Relaxed structures: PbTiO3

The amount of In in strained PbTiO3 was varied, by putting it in place of one Pb atom in cells of 30 and 20 atoms. In each cell the atoms and the lattice normal to the strained plane relaxed.

In substituting for Pb in PbTiO3 (Cmm2), under +1% of biaxial strain in the (110) plane, 16.7% In, spin-polarized, relaxed in PBE (VASP):
30
Lattice="4.8015 -5.481 -0.0006 4.8015 5.481 0.0006 0 -2.7396 8.1065" pbc="T T T"
O 4.994 -2.756 0.006
In 3.782 0 0
Pb 8.85 0 0
Ti 6.734 2.711 0.003
O 2.492 -1.358 1.34
O 2.496 1.36 1.337
O 7.277 -1.378 1.356
O 7.273 1.377 1.36
O 5 -5.472 2.697
Pb 4.064 -2.718 2.676
Ti 1.94 0.008 2.724
O 4.987 -0.01 2.713
Ti 6.729 -0.007 2.704
Pb 4.055 2.72 2.693
O 2.462 1.375 4.049
O 2.462 -4.115 4.058
O 2.46 -1.37 4.053
O 7.268 -1.37 4.053
Pb 4.055 -5.46 5.413
Ti 1.94 -2.747 5.383
O 4.987 -2.73 5.393
Ti 6.729 -2.733 5.402
Pb 4.064 -0.022 5.431
O 5 2.732 5.409
O 7.273 -4.117 6.746
O 2.496 -4.099 6.769
O 2.492 -1.382 6.766
O 7.277 -1.361 6.751
Ti 6.734 -5.45 8.103
O 4.994 0.016 8.1

In substituting for Pb in PbTiO3 (Cmm2), under +1% of biaxial strain in the (110) plane, 25% In, spin-polarized, relaxed in PBE (VASP):
{"group": "Fmm2", "cell": {"a": 10.8, "b": 10.962, "c": 9.603}, "sites": [["In", "4a", 0, 0, 0.3937], ["O", "8c", 0, 0.2461, 0.0204], ["O", "8d", 0.2472, 0, 0.0202], ["O", "16e", 0.124, 0.1238, 0.2603], ["O", "16e", 0.1258, 0.126, 0.7567], ["Pb", "4a", 0, 0, 0.9229], ["Pb", "8b", 0.25, 0.25, 0.4241], ["Ti", "8c", 0, 0.2487, 0.7015], ["Ti", "8d", 0.248, 0, 0.7013]]}
